KAcFeH6 (P3m1)

This crystal was derived from NaAcFeH6 (P3m1) by replacing Na by K.

How was it computed?
VASP relaxed the cell in PBEsol, with PBE PAW potentials (H, K_sv, Fe, Ac), a 520 eV cutoff, Gaussian smearing of 0.02 eV. A copy was also relaxed with the hybrid HSE06 (VASP) and the machine-learned potential PET-OMat-S.

Computing times, on virtual CPUs of a shared Intel Xeon server
Method | k-points | One run
PBEsol (VASP) | 6×6×6 | 46 s on 1 CPU
r2SCAN (VASP) | 6×6×6 | 1.7 min on 1 CPU
mBEEF (VASP) | 6×6×6 | 2.5 min on 1 CPU
DD-r2SCANH (VASP) | 3×3×3 | 3.8 min on 1 CPU
HSE06 (VASP) | 4×4×4 | 5.2 min on 16 CPUs
PET-OMat-S | n/a | under 1 s on 1 CPU
One run is the wall time to compute the 9-atom cell from scratch, at fixed geometry with those k-points, plus any analysis of its bands, orbitals and charges, which differs between methods. One run of DD-r2SCANH (VASP) leaves out the run for its permittivity. Semilocal runs correct the energies, forces and stresses of HSE06 (VASP) for a coarse k-mesh, and a single run's time leaves them out.

The properties listed below are for a state with no moment on Fe. Spin-orbit coupling is left out of the properties listed below, though the crystal holds Ac. The HSE06 k-mesh is coarse, which can put its gap about 0.05 eV off.

What does the calculation predict?
Property | PBEsol | HSE06 | PET-OMat-S
Band gap (eV) | 0.79 | 3.43 | n/a
Formation energy (eV/atom) | −0.363 | −0.333 | −0.327
Volume per atom (Å³) | 10.97 | 11.37 | 11.75
Bulk modulus (GPa) | 40 | n/a | 25
Harmonic-mean electron mass (m_e) | 0.921 | 1.172 | n/a

In PBEsol the gap is indirect; the valence edge is mainly Fe d; the conduction edge is mainly Fe d. mBEEF in the program VASP disagrees on the volume per atom, giving 12.96 Å³.

What is known of its stability?
At 0 K, PBEsol finds no imaginary vibration at the zone centre.

Where are the atoms?
data_KAcFeH6
_symmetry_space_group_name_H-M 'P3m1'
_symmetry_Int_Tables_number 156
_cell_length_a 5.029
_cell_length_b 5.029
_cell_length_c 4.507
_cell_angle_alpha 90
_cell_angle_beta 90
_cell_angle_gamma 120
loop_
_atom_site_label
_atom_site_fract_x
_atom_site_fract_y
_atom_site_fract_z
H1 0.5118 0.0236 0.0096
H2 0.3623 0.1812 0.4127
K1 0 0 0.9077
Fe1 0.6667 0.3333 0.2155
Ac1 0.3333 0.6667 0.4627